Relaxed structures: Nb4CN2

Films of Nb4CN2 with (100) faces were cut to different thicknesses. Each has the bulk's composition, and bare surfaces. The in-plane lattice was held at the bulk's, and all atoms relaxed.

The (100) surface of Nb4CN2 (I-4m2), 4.4 Å film, relaxed in PBEsol:
14
Lattice="8.6947 0 0 0 4.3787 0 0 0 15.1894" pbc="T T F"
C 2.124 0 6.306
N 4.353 2.189 6.315
N 6.558 0 6.397
Nb 4.334 0 6.568
Nb 2.301 2.189 6.632
Nb 8.69 0 6.698
Nb 6.417 2.189 6.66
Nb 2.07 0 8.529
Nb 4.343 2.189 8.492
Nb 6.649 0 8.557
Nb 8.681 2.189 8.622
N 2.211 2.189 8.792
N 0.006 0 8.875
C 6.472 2.189 8.883

The (100) surface of Nb4CN2 (I-4m2), 6.6 Å film, relaxed in PBEsol:
21
Lattice="8.6947 0 0 0 4.3787 0 0 0 17.3787" pbc="T T F"
C 2.116 0 6.333
N 6.561 0 6.392
N 4.346 2.189 6.384
Nb 4.329 0 6.55
Nb 2.292 2.189 6.642
Nb 6.394 2.189 6.642
Nb 8.686 0 6.657
N 0.041 0 8.689
Nb 2.253 0 8.689
Nb 6.548 0 8.689
N 2.16 2.189 8.689
Nb 4.331 2.189 8.689
C 6.52 2.189 8.689
Nb 8.689 2.189 8.689
Nb 8.686 0 10.722
Nb 2.292 2.189 10.737
Nb 6.394 2.189 10.737
Nb 4.329 0 10.829
C 2.116 0 11.046
N 6.561 0 10.987
N 4.346 2.189 10.994

The (100) surface of Nb4CN2 (I-4m2), 8.8 Å film, relaxed in PBEsol:
28
Lattice="8.6947 0 0 0 4.3787 0 0 0 19.5681" pbc="T T F"
C 2.114 0 6.327
N 6.559 0 6.412
N 4.351 2.189 6.396
Nb 4.328 0 6.576
Nb 2.285 2.189 6.648
Nb 6.417 2.189 6.649
Nb 8.685 0 6.66
N 0.016 0 8.702
Nb 2.191 0 8.681
Nb 6.544 0 8.682
N 2.172 2.189 8.702
Nb 4.339 2.189 8.684
C 6.517 2.189 8.711
Nb 8.692 2.189 8.652
C 2.17 0 10.857
Nb 4.345 0 10.916
N 6.52 0 10.866
Nb 8.686 0 10.884
Nb 2.196 2.189 10.886
N 4.363 2.189 10.866
Nb 6.538 2.189 10.887
Nb 2.069 0 12.919
Nb 6.633 0 12.92
Nb 4.337 2.189 12.908
Nb 8.675 2.189 12.992
N 0.004 0 13.172
N 2.212 2.189 13.156
C 6.461 2.189 13.241

The (100) surface of Nb4CN2 (I-4m2), 10.9 Å film, relaxed in PBEsol:
35
Lattice="8.6947 0 0 0 4.3787 0 0 0 21.7574" pbc="T T F"
C 2.11 0 6.324
N 6.563 0 6.371
N 4.348 2.189 6.378
Nb 4.336 0 6.552
Nb 6.403 2.189 6.644
Nb 8.685 0 6.666
Nb 2.297 2.189 6.665
N 0.017 0 8.706
Nb 2.205 0 8.683
Nb 6.531 0 8.675
N 2.159 2.189 8.715
Nb 4.345 2.189 8.679
C 6.516 2.189 8.709
Nb 8.682 2.189 8.689
Nb 0.007 0 10.879
C 2.162 0 10.879
Nb 4.35 0 10.879
N 6.543 0 10.879
Nb 2.236 2.189 10.879
N 4.349 2.189 10.879
Nb 6.46 2.189 10.879
N 2.159 2.189 13.042
C 6.516 2.189 13.048
N 0.017 0 13.051
Nb 2.205 0 13.075
Nb 6.531 0 13.083
Nb 4.345 2.189 13.078
Nb 8.682 2.189 13.069
Nb 8.685 0 15.091
Nb 2.297 2.189 15.092
Nb 6.403 2.189 15.114
Nb 4.336 0 15.206
C 2.11 0 15.433
N 6.563 0 15.386
N 4.348 2.189 15.379
